Relaxed structures: CeIr2Si2

In CeIr2Si2, one Si atom in 12 (5-fold site) was replaced by Zn, Ga or Ge. All runs used one cell of 30 atoms, in which the atoms and the lattice relaxed.

CeIr2Si2 (Cmme), spin-polarized, relaxed in LDA:
{"group": "Cmme", "cell": {"a": 5.789, "b": 5.799, "c": 9.77}, "sites": [["Ce", "4g", 0, 0.25, 0.7561], ["Ir", "4b", 0.25, 0, 0.5], ["Ir", "4g", 0, 0.25, 0.1275], ["Si", "4a", 0.25, 0, 0], ["Si", "4g", 0, 0.25, 0.37]]}

Ga substituting for Si (5-fold site) in CeIr2Si2 (Cmme), 1 in 12, spin-polarized, relaxed in LDA:
{"group": "Cmm2", "cell": {"a": 5.808, "b": 17.455, "c": 9.772}, "sites": [["Ce", "2a", 0, 0, 0.7559], ["Ce", "2b", 0, 0.5, 0.2424], ["Ce", "4e", 0, 0.1666, 0.2439], ["Ce", "4e", 0, 0.3328, 0.7551], ["Ga", "2a", 0, 0, 0.3644], ["Ir", "2a", 0, 0, 0.1141], ["Ir", "2b", 0, 0.5, 0.8713], ["Ir", "4c", 0.25, 0.25, 0.501], ["Ir", "4e", 0, 0.1677, 0.873], ["Ir", "4e", 0, 0.3335, 0.13], ["Ir", "8f", 0.2474, 0.4154, 0.5041], ["Si", "2b", 0, 0.5, 0.6291], ["Si", "4c", 0.25, 0.25, 0.0018], ["Si", "4e", 0, 0.1668, 0.6303], ["Si", "4e", 0, 0.3333, 0.3726], ["Si", "8f", 0.2461, 0.4152, 0.9978]]}

Ge substituting for Si (5-fold site) in CeIr2Si2 (Cmme), 1 in 12, spin-polarized, relaxed in LDA:
{"group": "Cmm2", "cell": {"a": 5.797, "b": 17.425, "c": 9.793}, "sites": [["Ce", "2a", 0, 0, 0.7578], ["Ce", "2b", 0, 0.5, 0.2424], ["Ce", "4e", 0, 0.1672, 0.244], ["Ce", "4e", 0, 0.3331, 0.7551], ["Ge", "2a", 0, 0, 0.364], ["Ir", "2a", 0, 0, 0.1168], ["Ir", "2b", 0, 0.5, 0.8724], ["Ir", "4c", 0.25, 0.25, 0.5005], ["Ir", "4e", 0, 0.1678, 0.8727], ["Ir", "4e", 0, 0.3333, 0.1295], ["Ir", "8f", 0.2482, 0.4159, 0.503], ["Si", "2b", 0, 0.5, 0.6308], ["Si", "4c", 0.25, 0.25, 0.0014], ["Si", "4e", 0, 0.1666, 0.6306], ["Si", "4e", 0, 0.3336, 0.3715], ["Si", "8f", 0.2474, 0.4152, 0.9984]]}
